Relaxed structures: In3Ga2AsSb4

Biaxial strain was applied to In3Ga2AsSb4 in the (0001) plane. Positive strain is tensile. Indices refer to the conventional cell of the ordered crystal (R3m). The atoms and the rest of the lattice relaxed, so that the only stress is the imposed one.

In3Ga2AsSb4 (R3m), relaxed in r2SCAN (VASP):
{"group": "R3m", "cell": {"a": 4.455, "c": 54.669}, "sites": [["As", "3a", 0, 0, 0.1527], ["Ga", "3a", 0, 0, 0.1978], ["Ga", "3a", 0, 0, 0.9993], ["In", "3a", 0, 0, 0.3998], ["In", "3a", 0, 0, 0.5982], ["In", "3a", 0, 0, 0.8043], ["Sb", "3a", 0, 0, 0.348], ["Sb", "3a", 0, 0, 0.5465], ["Sb", "3a", 0, 0, 0.7525], ["Sb", "3a", 0, 0, 0.9508]]}

In3Ga2AsSb4 (R3m), relaxed in PBEsol (VASP):
{"group": "R3m", "cell": {"a": 4.437, "c": 54.373}, "sites": [["As", "3a", 0, 0, 0.1526], ["Ga", "3a", 0, 0, 0.1978], ["Ga", "3a", 0, 0, 0.9995], ["In", "3a", 0, 0, 0.3998], ["In", "3a", 0, 0, 0.5981], ["In", "3a", 0, 0, 0.8044], ["Sb", "3a", 0, 0, 0.348], ["Sb", "3a", 0, 0, 0.5464], ["Sb", "3a", 0, 0, 0.7525], ["Sb", "3a", 0, 0, 0.9508]]}

In3Ga2AsSb4 (R3m), relaxed in r2SCAN+rVV10 (VASP):
{"group": "R3m", "cell": {"a": 4.436, "c": 54.463}, "sites": [["As", "3a", 0, 0, 0.1528], ["Ga", "3a", 0, 0, 0.1979], ["Ga", "3a", 0, 0, 0.9993], ["In", "3a", 0, 0, 0.3998], ["In", "3a", 0, 0, 0.5982], ["In", "3a", 0, 0, 0.8044], ["Sb", "3a", 0, 0, 0.348], ["Sb", "3a", 0, 0, 0.5465], ["Sb", "3a", 0, 0, 0.7525], ["Sb", "3a", 0, 0, 0.9508]]}

In3Ga2AsSb4 (R3m), relaxed in WC (SIESTA):
{"group": "R3m", "cell": {"a": 4.461, "c": 54.689}, "sites": [["As", "3a", 0, 0, 0.8475], ["Ga", "3a", 0, 0, 0.0005], ["Ga", "3a", 0, 0, 0.8021], ["In", "3a", 0, 0, 0.1957], ["In", "3a", 0, 0, 0.4019], ["In", "3a", 0, 0, 0.6001], ["Sb", "3a", 0, 0, 0.0492], ["Sb", "3a", 0, 0, 0.2475], ["Sb", "3a", 0, 0, 0.4536], ["Sb", "3a", 0, 0, 0.6519]]}

In3Ga2AsSb4 (R3m), -0.5% biaxial strain in the (0001) plane, relaxed in r2SCAN (VASP):
{"group": "R3m", "cell": {"a": 4.432, "c": 54.815}, "sites": [["As", "3a", 0, 0, 0.1528], ["Ga", "3a", 0, 0, 0.1977], ["Ga", "3a", 0, 0, 0.9993], ["In", "3a", 0, 0, 0.3997], ["In", "3a", 0, 0, 0.5981], ["In", "3a", 0, 0, 0.8043], ["Sb", "3a", 0, 0, 0.3481], ["Sb", "3a", 0, 0, 0.5465], ["Sb", "3a", 0, 0, 0.7526], ["Sb", "3a", 0, 0, 0.9509]]}

In3Ga2AsSb4 (R3m), -0.5% biaxial strain in the (0001) plane, relaxed in PBEsol (VASP):
{"group": "R3m", "cell": {"a": 4.415, "c": 54.532}, "sites": [["As", "3a", 0, 0, 0.8473], ["Ga", "3a", 0, 0, 0.0006], ["Ga", "3a", 0, 0, 0.8022], ["In", "3a", 0, 0, 0.1956], ["In", "3a", 0, 0, 0.402], ["In", "3a", 0, 0, 0.6003], ["Sb", "3a", 0, 0, 0.0491], ["Sb", "3a", 0, 0, 0.2474], ["Sb", "3a", 0, 0, 0.4535], ["Sb", "3a", 0, 0, 0.6519]]}

In3Ga2AsSb4 (R3m), -0.5% biaxial strain in the (0001) plane, relaxed in WC (SIESTA):
{"group": "R3m", "cell": {"a": 4.439, "c": 54.854}, "sites": [["As", "3a", 0, 0, 0.1526], ["Ga", "3a", 0, 0, 0.1978], ["Ga", "3a", 0, 0, 0.9994], ["In", "3a", 0, 0, 0.3997], ["In", "3a", 0, 0, 0.598], ["In", "3a", 0, 0, 0.8042], ["Sb", "3a", 0, 0, 0.3481], ["Sb", "3a", 0, 0, 0.5465], ["Sb", "3a", 0, 0, 0.7526], ["Sb", "3a", 0, 0, 0.9509]]}

In3Ga2AsSb4 (R3m), +0.5% biaxial strain in the (0001) plane, relaxed in r2SCAN (VASP):
{"group": "R3m", "cell": {"a": 4.477, "c": 54.526}, "sites": [["As", "3a", 0, 0, 0.8474], ["Ga", "3a", 0, 0, 0.0006], ["Ga", "3a", 0, 0, 0.8022], ["In", "3a", 0, 0, 0.1956], ["In", "3a", 0, 0, 0.4017], ["In", "3a", 0, 0, 0.6001], ["Sb", "3a", 0, 0, 0.0493], ["Sb", "3a", 0, 0, 0.2476], ["Sb", "3a", 0, 0, 0.4536], ["Sb", "3a", 0, 0, 0.652]]}

In3Ga2AsSb4 (R3m), +0.5% biaxial strain in the (0001) plane, relaxed in PBEsol (VASP):
{"group": "R3m", "cell": {"a": 4.459, "c": 54.211}, "sites": [["As", "3a", 0, 0, 0.1525], ["Ga", "3a", 0, 0, 0.1979], ["Ga", "3a", 0, 0, 0.9995], ["In", "3a", 0, 0, 0.4], ["In", "3a", 0, 0, 0.5982], ["In", "3a", 0, 0, 0.8045], ["Sb", "3a", 0, 0, 0.348], ["Sb", "3a", 0, 0, 0.5463], ["Sb", "3a", 0, 0, 0.7524], ["Sb", "3a", 0, 0, 0.9507]]}

In3Ga2AsSb4 (R3m), +0.5% biaxial strain in the (0001) plane, relaxed in WC (SIESTA):
{"group": "R3m", "cell": {"a": 4.483, "c": 54.524}, "sites": [["As", "3a", 0, 0, 0.1524], ["Ga", "3a", 0, 0, 0.198], ["Ga", "3a", 0, 0, 0.9996], ["In", "3a", 0, 0, 0.4], ["In", "3a", 0, 0, 0.5982], ["In", "3a", 0, 0, 0.8044], ["Sb", "3a", 0, 0, 0.348], ["Sb", "3a", 0, 0, 0.5463], ["Sb", "3a", 0, 0, 0.7524], ["Sb", "3a", 0, 0, 0.9507]]}

In3Ga2AsSb4 (R3m), +1% biaxial strain in the (0001) plane, relaxed in r2SCAN (VASP):
{"group": "R3m", "cell": {"a": 4.499, "c": 54.384}, "sites": [["As", "3a", 0, 0, 0.1525], ["Ga", "3a", 0, 0, 0.1979], ["Ga", "3a", 0, 0, 0.9995], ["In", "3a", 0, 0, 0.4001], ["In", "3a", 0, 0, 0.5984], ["In", "3a", 0, 0, 0.8045], ["Sb", "3a", 0, 0, 0.3479], ["Sb", "3a", 0, 0, 0.5464], ["Sb", "3a", 0, 0, 0.7523], ["Sb", "3a", 0, 0, 0.9506]]}

In3Ga2AsSb4 (R3m), +1% biaxial strain in the (0001) plane, relaxed in PBEsol (VASP):
{"group": "R3m", "cell": {"a": 4.481, "c": 54.051}, "sites": [["As", "3a", 0, 0, 0.1524], ["Ga", "3a", 0, 0, 0.198], ["Ga", "3a", 0, 0, 0.9996], ["In", "3a", 0, 0, 0.4001], ["In", "3a", 0, 0, 0.5983], ["In", "3a", 0, 0, 0.8046], ["Sb", "3a", 0, 0, 0.3479], ["Sb", "3a", 0, 0, 0.5462], ["Sb", "3a", 0, 0, 0.7523], ["Sb", "3a", 0, 0, 0.9506]]}

In3Ga2AsSb4 (R3m), +1% biaxial strain in the (0001) plane, relaxed in r2SCAN+rVV10 (VASP):
{"group": "R3m", "cell": {"a": 4.48, "c": 54.159}, "sites": [["As", "3a", 0, 0, 0.1526], ["Ga", "3a", 0, 0, 0.198], ["Ga", "3a", 0, 0, 0.9994], ["In", "3a", 0, 0, 0.4], ["In", "3a", 0, 0, 0.5984], ["In", "3a", 0, 0, 0.8045], ["Sb", "3a", 0, 0, 0.3479], ["Sb", "3a", 0, 0, 0.5464], ["Sb", "3a", 0, 0, 0.7523], ["Sb", "3a", 0, 0, 0.9506]]}

In3Ga2AsSb4 (R3m), +1% biaxial strain in the (0001) plane, relaxed in WC (SIESTA):
{"group": "R3m", "cell": {"a": 4.506, "c": 54.359}, "sites": [["As", "3a", 0, 0, 0.1523], ["Ga", "3a", 0, 0, 0.198], ["Ga", "3a", 0, 0, 0.9996], ["In", "3a", 0, 0, 0.4001], ["In", "3a", 0, 0, 0.5983], ["In", "3a", 0, 0, 0.8045], ["Sb", "3a", 0, 0, 0.348], ["Sb", "3a", 0, 0, 0.5462], ["Sb", "3a", 0, 0, 0.7523], ["Sb", "3a", 0, 0, 0.9506]]}

In3Ga2AsSb4 (R3m), +1% biaxial strain in the (0001) plane, other dimensions held, relaxed in r2SCAN (VASP):
{"group": "R3m", "cell": {"a": 4.499, "c": 54.671}, "sites": [["As", "3a", 0, 0, 0.1526], ["Ga", "3a", 0, 0, 0.1978], ["Ga", "3a", 0, 0, 0.9994], ["In", "3a", 0, 0, 0.4], ["In", "3a", 0, 0, 0.5984], ["In", "3a", 0, 0, 0.8044], ["Sb", "3a", 0, 0, 0.348], ["Sb", "3a", 0, 0, 0.5464], ["Sb", "3a", 0, 0, 0.7523], ["Sb", "3a", 0, 0, 0.9507]]}

In3Ga2AsSb4 (R3m), +1% biaxial strain in the (0001) plane, other dimensions held, relaxed in PBEsol (VASP):
{"group": "R3m", "cell": {"a": 4.481, "c": 54.373}, "sites": [["As", "3a", 0, 0, 0.1525], ["Ga", "3a", 0, 0, 0.1979], ["Ga", "3a", 0, 0, 0.9995], ["In", "3a", 0, 0, 0.4], ["In", "3a", 0, 0, 0.5982], ["In", "3a", 0, 0, 0.8045], ["Sb", "3a", 0, 0, 0.348], ["Sb", "3a", 0, 0, 0.5463], ["Sb", "3a", 0, 0, 0.7524], ["Sb", "3a", 0, 0, 0.9507]]}

In3Ga2AsSb4 (R3m), +1% biaxial strain in the (0001) plane, other dimensions held, relaxed in WC (SIESTA):
{"group": "R3m", "cell": {"a": 4.506, "c": 54.689}, "sites": [["As", "3a", 0, 0, 0.1524], ["Ga", "3a", 0, 0, 0.198], ["Ga", "3a", 0, 0, 0.9995], ["In", "3a", 0, 0, 0.4], ["In", "3a", 0, 0, 0.5982], ["In", "3a", 0, 0, 0.8044], ["Sb", "3a", 0, 0, 0.348], ["Sb", "3a", 0, 0, 0.5463], ["Sb", "3a", 0, 0, 0.7524], ["Sb", "3a", 0, 0, 0.9507]]}
